Tetragonal HfFeCoNi from first principles

HfFeCoNi was derived from MnFeCoNi (Pmm2; itself made from NiFe by substitution) by replacing Mn by Hf.

The geometry is from PBEsol (VASP, 500 eV cutoff) under symmetry constraints. Values from the machine-learned potential MACE-MPA-0 follow a separate relaxation.

Computing times, on virtual CPUs of a shared server
Method | k-points | One run
PBEsol (VASP) | 16×11×8 | 3 min on 2 CPUs
MACE-MPA-0 | n/a | under 1 s on 1 CPU
One run is the wall time to compute the 4-atom cell from scratch, at fixed geometry with those k-points, plus any analysis of its bands, orbitals and charges, which differs between methods.

The cell's proportions changed by 43% as it relaxed. A machine-learned potential finds that this structure, once disturbed, distorts and gains at least 12 meV per atom. The plasma energy is the unscreened one, from the bands' slopes on the Fermi surface, which was sampled on a fine grid of its own, and not on the k-mesh. It is not the plasmon's energy, which is shifted by transitions between bands. Among metals that have been measured, Drude fits to optical data mostly come within 10% of such values for simple and noble metals. They are up to about 40% lower for transition metals and their compounds, and lower still for strongly correlated ones. The mean over directions is a root mean square. Spin-orbit coupling can matter with Hf: in tests on metals with 5d elements, it lowered the plasma energy by 5% typically and 17% at most. Bulk HfFeCoNi was computed with parallel spins. At its relaxed geometry under PBEsol, one antiparallel start ends within 15 meV per magnetic atom, so the true order is left open.

{"space_group": "P4mm (No. 99)", "abc_angstrom": [3.12, 3.12, 5.347], "angles": [90, 90, 90], "sites": [["Hf", "1a", 0, 0, 0.4977], ["Fe", "1a", 0, 0, 0.996], ["Co", "1b", 0.5, 0.5, 0.7758], ["Ni", "1b", 0.5, 0.5, 0.2306]]}

Property | Method and value
Formation energy (eV/atom) | PBEsol gives −0.161, MACE-MPA-0 gives −0.174
Spin moment per atom (μB) | PBEsol gives 0.89
Volume per atom (Å³) | PBEsol gives 13.02, MACE-MPA-0 gives 13.85
Drude plasma energy (mean over directions), in eV | PBEsol gives 4.00

It has no band gap in PBEsol, and the states at the Fermi level are mainly Fe d and Co d.

At 0 K, MACE-MPA-0 finds it unstable, with imaginary vibration in a supercell of 16 atoms (down to 73i cm⁻¹).